Crystal record: Ba2MgAu (R3m)

The starting structure is a calculated one from the Alexandria database (agm003625718).

r2SCAN: meta-GGA DFT (our DFT code), gave the structure
HSE06: hybrid DFT (our DFT code), at the r2SCAN geometry
PBEsol: plane-wave DFT (our DFT code), relaxed for itself
PET-OMat-S: machine-learned potential, relaxed for itself

Computing times, on virtual CPUs of a shared AMD EPYC server
Method | k-points | One run
r2SCAN (our DFT code) | 8×8×8 | 72 s on 1 CPU
r2SCAN (VASP) | 8×8×8 | not given
PBEsol (our DFT code) | 8×8×8 | 37 s on 1 CPU
SCAN+rVV10 (VASP) | 8×8×8 | not given
r2SCAN+SOC (our DFT code) | 8×8×8 | 81 s on 2 CPUs
HISS (our DFT code) | 8×8×8 | 1.7 min on 8 CPUs
HSE06 (our DFT code) | 8×8×8 | 44 s on 8 CPUs
PET-OMat-S | n/a | under 1 s on 1 CPU
One run is the wall time to compute the 4-atom cell from scratch, at fixed geometry with those k-points, plus any analysis of its bands, orbitals and charges, which differs between methods.

The Fermi velocity is from interpolated bands, which at times puts it 10 to 20% too low. HSE06 tends to make a metal's bands too wide and its moments too large, so a GGA is often nearer to measurement. The density of states is a broadened average over interpolated bands, and can be 20% or more from the value at the Fermi level itself.

The crystal is trigonal (R3m). Its primitive cell in extended XYZ format, in Å:
4
Lattice="2.3932 4.1452 0 -4.7864 0 0 0 -2.7635 8.6703" pbc="T T T"
Mg -2.393 -1.382 6.365
Ba -2.393 1.382 8.627
Ba -2.393 1.382 4.101
Au 0 0 6.365

Property | r2SCAN | HSE06 | PBEsol | PET-OMat-S
Formation energy (eV/atom) | −0.412 | n/a | −0.374 | −0.408
Volume per atom (Å³) | 43.01 | n/a | 40.26 | 44.65
Bulk modulus (GPa) | n/a | n/a | 15 | 11
Density of states at E_F (states/eV per atom) | 0.87 | 0.74 | 0.88 | n/a
Shear modulus (GPa) | n/a | n/a | 4 | 6
Debye temperature from elasticity (K) | n/a | n/a | 90 | 104
Highest phonon at Γ (cm⁻¹) | n/a | n/a | 238 | 226
Mean Fermi velocity (10⁵ m/s) | 3.6 | 4.4 | 3.6 | n/a

It has no band gap in r2SCAN. It has none in HISS or HSE06 either.

At 0 K, PBEsol finds no imaginary vibration at the zone centre.